Relaxed structures: Zr5HfCN5

A uniaxial stress strained Zr5HfCN5 along [1-100]. Positive strain is tensile. The atoms and the rest of the lattice relaxed, so that the only stress is the imposed one.

Zr5HfCN5 (P3m1), -1.5% uniaxial strain along [1-100], relaxed in PBEsol (VASP):
{"group": "Cm", "cell": {"a": 5.514, "b": 3.242, "c": 15.856, "beta": 90.25}, "sites": [["C", "2a", 0.1668, 0.5, 0.5809], ["Hf", "2a", 0.0003, 0, 0.5001], ["N", "2a", 0.0006, 0, 0.7523], ["N", "2a", 0.1666, 0.5, 0.0836], ["N", "2a", 0.3328, 0, 0.4163], ["N", "2a", 0.3336, 0, 0.9172], ["N", "2a", 0.4996, 0.5, 0.2499], ["Zr", "2a", 0.0001, 0, 0], ["Zr", "2a", 0.166, 0.5, 0.3314], ["Zr", "2a", 0.1671, 0.5, 0.835], ["Zr", "2a", 0.3332, 0, 0.1673], ["Zr", "2a", 0.3334, 0, 0.6659]]}

Zr5HfCN5 (P3m1), +1.5% uniaxial strain along [1-100], relaxed in PBEsol (VASP):
{"group": "Cm", "cell": {"a": 5.682, "b": 3.221, "c": 15.706, "beta": 90.2}, "sites": [["C", "2a", 0.3334, 0, 0.581], ["Hf", "2a", 0.0004, 0, 0.4999], ["N", "2a", 0.0005, 0, 0.7526], ["N", "2a", 0.1661, 0.5, 0.4159], ["N", "2a", 0.1669, 0.5, 0.9175], ["N", "2a", 0.3333, 0, 0.0836], ["N", "2a", 0.4997, 0.5, 0.2497], ["Zr", "2a", 0.0001, 0, 0.0003], ["Zr", "2a", 0.1665, 0.5, 0.167], ["Zr", "2a", 0.1666, 0.5, 0.6661], ["Zr", "2a", 0.3327, 0, 0.3313], ["Zr", "2a", 0.3337, 0, 0.8351]]}

Zr5HfCN5 (P3m1), +3% uniaxial strain along [1-100], relaxed in PBEsol (VASP):
{"group": "Cm", "cell": {"a": 5.766, "b": 3.21, "c": 15.646, "beta": 90.35}, "sites": [["C", "2a", 0.3336, 0, 0.581], ["Hf", "2a", 0.001, 0, 0.4998], ["N", "2a", 0.001, 0, 0.7527], ["N", "2a", 0.1655, 0.5, 0.4157], ["N", "2a", 0.1671, 0.5, 0.9175], ["N", "2a", 0.3332, 0, 0.0835], ["N", "2a", 0.4993, 0.5, 0.2497], ["Zr", "2a", 0.0002, 0, 0.0004], ["Zr", "2a", 0.1664, 0.5, 0.1669], ["Zr", "2a", 0.1665, 0.5, 0.6662], ["Zr", "2a", 0.3321, 0, 0.3313], ["Zr", "2a", 0.3341, 0, 0.8351]]}

Zr5HfCN5 (P3m1), +3% uniaxial strain along [1-100], other dimensions held, relaxed in PBEsol (VASP):
{"group": "Cm", "cell": {"a": 5.765, "b": 3.232, "c": 15.775, "beta": 90.0}, "sites": [["C", "2a", 0.3336, 0, 0.4191], ["Hf", "2a", 0.0014, 0, 0.5], ["N", "2a", 0.0008, 0, 0.2473], ["N", "2a", 0.1657, 0.5, 0.5842], ["N", "2a", 0.167, 0.5, 0.0825], ["N", "2a", 0.3332, 0, 0.9165], ["N", "2a", 0.4994, 0.5, 0.7503], ["Zr", "2a", 0.0001, 0, 0.9996], ["Zr", "2a", 0.1661, 0.5, 0.334], ["Zr", "2a", 0.1665, 0.5, 0.833], ["Zr", "2a", 0.3321, 0, 0.6688], ["Zr", "2a", 0.334, 0, 0.1649]]}
